Relaxed structures: Hf4BiAsP2

Films of Hf4BiAsP2 with (11-20) faces were cut to different thicknesses. Each has the bulk's composition, and bare surfaces. Indices refer to the conventional cell of the ordered crystal (P-6m2). The in-plane lattice was held at the bulk's, and all atoms relaxed.

Hf4BiAsP2 (P-6m2), relaxed in PBEsol:
{"group": "P-6m2", "cell": {"a": 3.729, "c": 12.943}, "sites": [["As", "1b", 0, 0, 0.5], ["Bi", "1e", "2/3", "1/3", 0], ["Hf", "2g", 0, 0, 0.159], ["Hf", "2i", "2/3", "1/3", 0.368], ["P", "2h", "1/3", "2/3", 0.2617]]}

The (11-20) surface of Hf4BiAsP2 (P-6m2), 3.7 Å film, relaxed in r2SCAN:
16
Lattice="12.9711 0 0 0 6.5297 0 0 0 14.8643" pbc="T T F"
Bi 0 2.175 5.574
As 6.486 2.179 6.16
P 3.239 5.441 6.391
P 9.732 5.441 6.391
Hf 1.627 0.543 7.433
Hf 4.849 0.545 7.431
Hf 8.122 0.545 7.431
Hf 11.344 0.543 7.433
Hf 1.627 3.808 7.431
Hf 4.849 3.81 7.433
Hf 8.122 3.81 7.433
Hf 11.344 3.808 7.431
P 3.239 2.177 8.474
P 9.732 2.177 8.474
As 6.486 5.443 8.704
Bi 0 5.439 9.291

The (11-20) surface of Hf4BiAsP2 (P-6m2), 3.7 Å film, relaxed in PBEsol:
16
Lattice="12.9427 0 0 0 6.4581 0 0 0 14.8643" pbc="T T F"
Bi 0 2.143 5.557
As 6.471 2.16 6.157
P 3.223 5.382 6.395
P 9.719 5.382 6.395
Hf 1.608 0.535 7.437
Hf 4.839 0.542 7.428
Hf 8.103 0.542 7.428
Hf 11.335 0.535 7.437
Hf 1.608 3.764 7.427
Hf 4.839 3.771 7.436
Hf 8.103 3.771 7.436
Hf 11.335 3.764 7.427
P 3.223 2.153 8.469
P 9.719 2.153 8.469
As 6.471 5.389 8.707
Bi 0 5.372 9.307

The (11-20) surface of Hf4BiAsP2 (P-6m2), 5.6 Å film, relaxed in r2SCAN:
24
Lattice="12.9711 0 0 0 6.5297 0 0 0 16.7285" pbc="T T F"
Bi 0 3.057 5.965
As 6.486 1.375 6.346
P 3.358 5.427 6.428
P 9.613 5.427 6.428
Hf 1.999 0.988 6.692
Hf 10.972 0.988 6.692
Hf 4.736 3.327 6.782
Hf 8.235 3.327 6.782
Hf 4.811 0.192 8.364
Hf 8.161 0.192 8.364
P 3.304 2.163 8.364
P 9.667 2.163 8.364
Hf 1.918 4.194 8.364
Hf 11.053 4.194 8.364
As 6.486 4.523 8.364
Bi 0 6.373 8.364
Hf 4.736 3.327 9.947
Hf 8.235 3.327 9.947
Hf 1.999 0.988 10.037
Hf 10.972 0.988 10.037
P 3.358 5.427 10.3
P 9.613 5.427 10.3
As 6.486 1.375 10.382
Bi 0 3.057 10.764

The (11-20) surface of Hf4BiAsP2 (P-6m2), 5.6 Å film, relaxed in PBEsol:
24
Lattice="12.9427 0 0 0 6.4581 0 0 0 16.7285" pbc="T T F"
Bi 0 3.065 6.055
As 6.471 1.322 6.386
P 3.358 5.366 6.425
P 9.585 5.366 6.425
Hf 2.007 0.99 6.688
Hf 10.935 0.99 6.688
Hf 4.729 3.275 6.776
Hf 8.214 3.275 6.776
Hf 4.798 0.161 8.364
Hf 8.145 0.161 8.364
P 3.304 2.14 8.364
P 9.638 2.14 8.364
Hf 1.929 4.177 8.364
Hf 11.014 4.177 8.364
As 6.471 4.444 8.364
Bi 0 6.341 8.364
Hf 2.007 0.99 10.04
Hf 10.935 0.99 10.04
Hf 4.729 3.275 9.953
Hf 8.214 3.275 9.953
As 6.471 1.322 10.343
P 3.358 5.366 10.304
P 9.585 5.366 10.304
Bi 0 3.065 10.674

The (11-20) surface of Hf4BiAsP2 (P-6m2), 7.5 Å film, relaxed in r2SCAN:
32
Lattice="12.9711 0 0 0 6.5297 0 0 0 18.5928" pbc="T T F"
Bi 0 3.026 6.012
P 3.387 5.434 6.331
P 9.584 5.434 6.331
As 6.486 1.386 6.433
Hf 2.037 1.006 6.763
Hf 10.934 1.006 6.763
Hf 4.738 3.321 6.875
Hf 8.234 3.321 6.875
Hf 1.97 4.28 8.213
Hf 11.001 4.28 8.213
Hf 4.782 0.079 8.268
Hf 8.189 0.079 8.268
As 6.486 4.462 8.424
Bi 0 6.45 8.408
P 3.32 2.159 8.534
P 9.651 2.159 8.534
P 3.32 5.424 10.059
P 9.651 5.424 10.059
As 6.486 1.197 10.169
Bi 0 3.186 10.184
Hf 4.782 3.344 10.325
Hf 8.189 3.344 10.325
Hf 1.97 1.015 10.379
Hf 11.001 1.015 10.379
Hf 4.738 0.056 11.718
Hf 8.234 0.056 11.718
Hf 2.037 4.271 11.829
Hf 10.934 4.271 11.829
As 6.486 4.651 12.16
P 3.387 2.17 12.262
P 9.584 2.17 12.262
Bi 0 6.291 12.581

The (11-20) surface of Hf4BiAsP2 (P-6m2), 7.5 Å film, relaxed in PBEsol:
32
Lattice="12.9427 0 0 0 6.4581 0 0 0 18.5928" pbc="T T F"
Bi 0 3.013 6.111
P 3.387 5.374 6.335
P 9.556 5.374 6.335
As 6.471 1.347 6.481
Hf 2.048 1.001 6.784
Hf 10.895 1.001 6.784
Hf 4.727 3.277 6.886
Hf 8.216 3.277 6.886
Hf 1.975 4.243 8.217
Hf 10.968 4.243 8.217
Hf 4.773 0.068 8.268
Hf 8.169 0.068 8.268
As 6.471 4.402 8.442
Bi 0 6.395 8.427
P 3.323 2.138 8.55
P 9.62 2.138 8.55
P 3.323 5.367 10.043
P 9.62 5.367 10.043
As 6.471 1.173 10.151
Bi 0 3.166 10.166
Hf 4.773 3.297 10.324
Hf 8.169 3.297 10.324
Hf 1.975 1.014 10.376
Hf 10.968 1.014 10.376
Hf 4.727 0.048 11.707
Hf 8.216 0.048 11.707
Hf 2.048 4.23 11.809
Hf 10.895 4.23 11.809
As 6.471 4.576 12.111
P 3.387 2.145 12.258
P 9.556 2.145 12.258
Bi 0 6.242 12.481

The (11-20) surface of Hf4BiAsP2 (P-6m2), 9.3 Å film, relaxed in r2SCAN:
40
Lattice="12.9711 0 0 0 6.5297 0 0 0 20.4571" pbc="T T F"
Bi 0 3.063 5.928
As 6.486 1.358 6.38
P 3.393 5.446 6.36
P 9.578 5.446 6.36
Hf 2.016 1.021 6.684
Hf 10.955 1.021 6.684
Hf 4.765 3.345 6.814
Hf 8.206 3.345 6.814
Hf 4.802 0.139 8.235
Hf 8.17 0.139 8.235
Hf 1.965 4.219 8.178
Hf 11.006 4.219 8.178
Bi 0 6.427 8.338
P 3.342 2.16 8.406
P 9.629 2.16 8.406
As 6.486 4.46 8.428
Hf 2.033 1.089 10.229
As 6.486 1.111 10.229
Hf 10.938 1.089 10.229
Bi 0 3.246 10.229
Hf 4.732 3.215 10.229
Hf 8.239 3.215 10.229
P 3.327 5.408 10.229
P 9.644 5.408 10.229
As 6.486 4.46 12.029
P 3.342 2.16 12.051
P 9.629 2.16 12.051
Bi 0 6.427 12.119
Hf 4.802 0.139 12.222
Hf 8.17 0.139 12.222
Hf 1.965 4.219 12.279
Hf 11.006 4.219 12.279
Hf 4.765 3.345 13.643
Hf 8.206 3.345 13.643
Hf 2.016 1.021 13.773
Hf 10.955 1.021 13.773
As 6.486 1.358 14.077
P 3.393 5.446 14.097
P 9.578 5.446 14.097
Bi 0 3.063 14.529

The (11-20) surface of Hf4BiAsP2 (P-6m2), 9.3 Å film, relaxed in PBEsol:
40
Lattice="12.9427 0 0 0 6.4581 0 0 0 20.4571" pbc="T T F"
Bi 0 3.054 6.063
As 6.471 1.308 6.449
P 3.392 5.382 6.378
P 9.55 5.382 6.378
Hf 2.025 1.011 6.708
Hf 10.918 1.011 6.708
Hf 4.765 3.296 6.828
Hf 8.178 3.296 6.828
Hf 1.99 4.219 8.24
Hf 10.952 4.219 8.24
Hf 4.784 0.101 8.281
Hf 8.158 0.101 8.281
P 3.342 2.14 8.421
P 9.601 2.14 8.421
Bi 0 6.379 8.366
As 6.471 4.394 8.455
Hf 2.038 1.066 10.229
As 6.471 1.087 10.229
Hf 10.905 1.066 10.229
Bi 0 3.221 10.229
Hf 4.728 3.188 10.229
Hf 8.215 3.188 10.229
P 3.347 5.356 10.229
P 9.596 5.356 10.229
P 3.342 2.14 12.036
P 9.601 2.14 12.036
As 6.471 4.394 12.002
Bi 0 6.379 12.091
Hf 4.784 0.101 12.176
Hf 8.158 0.101 12.176
Hf 1.99 4.219 12.217
Hf 10.952 4.219 12.217
Hf 4.765 3.296 13.629
Hf 8.178 3.296 13.629
Hf 2.025 1.011 13.749
Hf 10.918 1.011 13.749
As 6.471 1.308 14.009
P 3.392 5.382 14.08
P 9.55 5.382 14.08
Bi 0 3.054 14.394
